Relaxed structures: Ba2InVO6

In Ba2InVO6, every V atom was replaced by P, As, Nb or Ta. Each began in the structure of Ba2InVO6, and the atoms and the lattice relaxed within its symmetry.

Ba2InVO6 (P4/mmm), unstable to distortion according to a learned potential, relaxed in PBEsol:
{"group": "P4/mmm", "cell": {"a": 4.055, "c": 8.151}, "sites": [["Ba", "2g", 0, 0, 0.2503], ["In", "1d", 0.5, 0.5, 0.5], ["O", "2e", 0, 0.5, 0.5], ["O", "2f", 0, 0.5, 0], ["O", "2h", 0.5, 0.5, 0.2189], ["V", "1c", 0.5, 0.5, 0]]}

Ba2InPO6 (P4/mmm), unstable to distortion according to a learned potential, relaxed in PBEsol:
{"group": "P4/mmm", "cell": {"a": 4.054, "c": 7.926}, "sites": [["Ba", "2g", 0, 0, 0.2426], ["In", "1d", 0.5, 0.5, 0.5], ["O", "2e", 0, 0.5, 0.5], ["O", "2f", 0, 0.5, 0], ["O", "2h", 0.5, 0.5, 0.1976], ["P", "1c", 0.5, 0.5, 0]]}

Ba2InTaO6 (P4/mmm), unstable to distortion according to a learned potential, relaxed in PBEsol:
{"group": "P4/mmm", "cell": {"a": 4.112, "c": 8.419}, "sites": [["Ba", "2g", 0, 0, 0.2698], ["In", "1d", 0.5, 0.5, 0.5], ["O", "2e", 0, 0.5, 0.5], ["O", "2f", 0, 0.5, 0], ["O", "2h", 0.5, 0.5, 0.2298], ["Ta", "1c", 0.5, 0.5, 0]]}

Ba2InPO6 (P4/mmm), held on the lattice of Ba2InVO6, relaxed in PBEsol:
{"group": "P4/mmm", "cell": {"a": 4.055, "c": 8.151}, "sites": [["Ba", "2g", 0, 0, 0.2399], ["In", "1d", 0.5, 0.5, 0.5], ["O", "2e", 0, 0.5, 0.5], ["O", "2f", 0, 0.5, 0], ["O", "2h", 0.5, 0.5, 0.1932], ["P", "1c", 0.5, 0.5, 0]]}
